Trigonal Ba2PdGe from first principles

The starting structure is a calculated one from the Alexandria database (agm005627232).

Method
r2SCAN: meta-GGA DFT (our DFT code), gave the structure
HSE06: hybrid DFT (our DFT code), at the r2SCAN geometry
PBEsol: plane-wave DFT (our DFT code), relaxed for itself
PET-MAD-S 1.6: machine-learned potential, relaxed for itself

Computing times, on virtual CPUs of a shared AMD EPYC server
Method | k-points | One run
r2SCAN (our DFT code) | 10×10×10 | 2.8 min on 1 CPU
r2SCAN (VASP) | 10×10×10 | not given
PBEsol (our DFT code) | 10×10×10 | 96 s on 1 CPU
r2SCAN+SOC (our DFT code) | 10×10×10 | 3.4 min on 2 CPUs
HSE06 (our DFT code) | 10×10×10 | 2.7 min on 16 CPUs
HISS (our DFT code) | 10×10×10 | 2.3 min on 16 CPUs
PET-MAD-S 1.6 | n/a | under 1 s on 1 CPU
One run is the wall time to compute the 4-atom cell from scratch, at fixed geometry with those k-points, plus any analysis of its bands, orbitals and charges, which differs between methods.

The Fermi velocity is from interpolated bands, which at times puts it 10 to 20% too low. HSE06 tends to make a metal's bands too wide and its moments too large, so a GGA is often nearer to measurement. The density of states is a broadened average over interpolated bands, and can be 20% or more from the value at the Fermi level itself.

Properties
Property | r2SCAN | HSE06 | PBEsol | PET-MAD-S 1.6
Formation energy (eV/atom) | −0.669 | n/a | −0.628 | −0.662
Volume per atom (Å³) | 39.74 | n/a | 37.47 | 39.30
Bulk modulus (GPa) | n/a | n/a | n/a | 16
Density of states at E_F (states/eV per atom) | 0.52 | 0.41 | 0.60 | n/a
Highest phonon at Γ (cm⁻¹) | n/a | n/a | 182 | 160
Mean Fermi velocity (10⁵ m/s) | 3.4 | 4.3 | 3.3 | n/a

It has no band gap in r2SCAN. It has none in HSE06 or HISS either.

Stability
At 0 K, PBEsol finds no imaginary vibration at the zone centre.

Structure
data_Ba2PdGe
_symmetry_space_group_name_H-M 'R3m'
_symmetry_Int_Tables_number 160
_cell_length_a 4.533
_cell_length_b 4.533
_cell_length_c 26.8
_cell_angle_alpha 90
_cell_angle_beta 90
_cell_angle_gamma 120
loop_
_atom_site_label
_atom_site_fract_x
_atom_site_fract_y
_atom_site_fract_z
Ge1 0 0 0.7469
Pd1 0 0 0.4135
Ba1 0 0 0.0028
Ba2 0 0 0.1576